Relaxed structures: Ti4CN3

One point defect at a time was put into Ti4CN3: N-on-C antisite; C-on-N antisite (site 1 of 2); Ti vacancy (site 1 of 3). The perfect cell has 32 atoms. Its lattice was held, and the atoms relaxed.

Ti4CN3 (Pmmm), relaxed in LDA (Quantum ESPRESSO):
{"group": "Pmmm", "cell": {"a": 2.97, "b": 4.184, "c": 5.943}, "sites": [["C", "1b", 0.5, 0, 0], ["N", "1d", 0.5, 0, 0.5], ["N", "2r", 0, 0.5, 0.2522], ["Ti", "1f", 0.5, 0.5, 0], ["Ti", "1h", 0.5, 0.5, 0.5], ["Ti", "2q", 0, 0, 0.2479]]}

A neutral N-on-C antisite in Ti4CN3 (Pmmm), 32-atom cell, relaxed in LDA (Quantum ESPRESSO):
{"group": "Fmmm", "cell": {"a": 8.368, "b": 11.878, "c": 11.886}, "sites": [["C", "4a", 0, 0, 0], ["C", "8h", 0, 0.2496, 0.5], ["N", "4b", 0, 0, 0.5], ["N", "8c", 0, 0.25, 0.25], ["N", "8i", 0, 0, 0.2508], ["N", "32p", 0.2495, 0.1247, 0.3742], ["Ti", "8d", 0.25, 0, 0.25], ["Ti", "8e", 0.25, 0.25, 0], ["Ti", "8f", 0.25, 0.25, 0.25], ["Ti", "8g", 0.2482, 0, 0], ["Ti", "16m", 0, 0.1248, 0.124], ["Ti", "16m", 0, 0.1261, 0.3758]]}

A neutral C-on-N antisite (site 1 of 2) in Ti4CN3 (Pmmm), 32-atom cell, relaxed in LDA (Quantum ESPRESSO):
{"group": "Fmm2", "cell": {"a": 8.368, "b": 11.878, "c": 11.886}, "sites": [["C", "4a", 0, 0, 0.1242], ["C", "16e", 0.2495, 0.1253, 0.7503], ["N", "4a", 0, 0, 0.3766], ["N", "4a", 0, 0, 0.6236], ["N", "4a", 0, 0, 0.8758], ["N", "8c", 0, 0.2496, 0.6239], ["N", "8c", 0, 0.2499, 0.8763], ["N", "16e", 0.2494, 0.1253, 0.4997], ["Ti", "8b", 0.25, 0.25, 0.1262], ["Ti", "8b", 0.25, 0.25, 0.3739], ["Ti", "8c", 0, 0.1239, 0.0012], ["Ti", "8c", 0, 0.1247, 0.2496], ["Ti", "8c", 0, 0.1249, 0.7497], ["Ti", "8c", 0, 0.1249, 0.5001], ["Ti", "8d", 0.2498, 0, 0.1255], ["Ti", "8d", 0.25, 0, 0.8738]]}

A neutral Ti vacancy (site 1 of 3) in Ti4CN3 (Pmmm), 32-atom cell, relaxed in LDA (Quantum ESPRESSO):
{"group": "Fmm2", "cell": {"a": 8.368, "b": 11.878, "c": 11.886}, "sites": [["C", "8c", 0, 0.1252, 0.4999], ["C", "8c", 0, 0.1264, 0.9989], ["N", "8b", 0.25, 0.25, 0.126], ["N", "8b", 0.25, 0.25, 0.3735], ["N", "8c", 0, 0.1245, 0.7497], ["N", "8c", 0, 0.1287, 0.2538], ["N", "8d", 0.2443, 0, 0.627], ["N", "8d", 0.2496, 0, 0.8736], ["Ti", "4a", 0, 0, 0.3733], ["Ti", "4a", 0, 0, 0.6241], ["Ti", "4a", 0, 0, 0.8787], ["Ti", "8c", 0, 0.2471, 0.1235], ["Ti", "8c", 0, 0.2493, 0.8757], ["Ti", "16e", 0.2441, 0.1223, 0.2473], ["Ti", "16e", 0.247, 0.123, 0.0019]]}
